Relaxed structures: TaMoSe2Te2

The amount of P in TaMoSe2Te2 was varied, by putting it in place of one Se atom in cells of 24 and 12 atoms. In each cell the atoms and the lattice relaxed.

P substituting for Se in TaMoSe2Te2 (P-6m2), 12.5% P, relaxed in rev-vdW-DF2 (VASP):
{"group": "P3m1", "cell": {"a": 6.919, "c": 13.407}, "sites": [["Mo", "1b", "1/3", "2/3", 0.0037], ["Mo", "3d", 0.3292, 0.1646, 0.0028], ["P", "1a", 0, 0, 0.1122], ["Se", "1a", 0, 0, 0.8799], ["Se", "3d", 0.0023, 0.5012, 0.8824], ["Se", "3d", 0.5004, 0.0007, 0.1233], ["Ta", "1a", 0, 0, 0.4993], ["Ta", "3d", 0.5109, 0.0218, 0.4977], ["Te", "1b", "1/3", "2/3", 0.3625], ["Te", "1b", "1/3", "2/3", 0.634], ["Te", "3d", 0.33, 0.165, 0.3506], ["Te", "3d", 0.3332, 0.1666, 0.646]]}

P substituting for Se in TaMoSe2Te2 (P-6m2), 25% P, relaxed in rev-vdW-DF2 (VASP) (doubtful: the cells may differ in a second way, such as a distortion that only some of them made, so their differences needn't come from the stated change):
12
Lattice="1.7361 3.007 0 -3.4722 0 0 0 0 26.1056" pbc="T T T"
Mo -1.751 0.507 0.383
P -0.015 1.509 1.766
Te -1.751 2.511 4.223
Ta -1.751 0.507 6.152
Te -1.751 2.511 8.083
Se -0.015 1.509 11.367
Mo -1.751 0.507 12.986
Se -0.015 1.509 14.611
Te -1.751 0.507 17.842
Ta -0.015 1.509 19.773
Te -1.751 0.507 21.696
Se -0.015 1.509 24.844
